Relaxed structures: SnWO5

In SnWO5, every Sn atom was replaced by Si, Ti, Ge or Nb. Each began in the structure of SnWO5, and the atoms and the lattice relaxed within its symmetry.

TiWO5 (Amm2), unstable to distortion according to a learned potential, relaxed in PBEsol:
{"group": "Amm2", "cell": {"a": 3.753, "b": 3.79, "c": 12.669}, "sites": [["O", "2a", 0, 0, 0.3274], ["O", "2a", 0, 0, 0.6921], ["O", "2a", 0, 0, 0.9927], ["O", "2b", 0.5, 0, 0.1456], ["O", "2b", 0.5, 0, 0.8465], ["Ti", "2a", 0, 0, 0.1454], ["W", "2a", 0, 0, 0.8504]]}

GeWO5 (Amm2), unstable to distortion according to a learned potential, relaxed in PBEsol:
{"group": "Amm2", "cell": {"a": 3.694, "b": 3.731, "c": 12.577}, "sites": [["Ge", "2a", 0, 0, 0.1432], ["O", "2a", 0, 0, 0.3233], ["O", "2a", 0, 0, 0.6886], ["O", "2a", 0, 0, 0.9957], ["O", "2b", 0.5, 0, 0.1484], ["O", "2b", 0.5, 0, 0.8484], ["W", "2a", 0, 0, 0.8524]]}

GeWO5 (Pm), held on the lattice of SnWO5, relaxed in PBEsol:
{"group": "Pm", "cell": {"a": 3.789, "b": 3.766, "c": 6.723, "beta": 97.97}, "sites": [["Ge", "1a", 0.3914, 0, 0.2488], ["O", "1a", 0.1637, 0, 0.8113], ["O", "1a", 0.5815, 0, 0.5119], ["O", "1a", 0.7403, 0, 0.0914], ["O", "1b", 0.2881, 0.5, 0.2499], ["O", "1b", 0.6491, 0.5, 0.7965], ["W", "1a", 0.6861, 0, 0.7903]]}
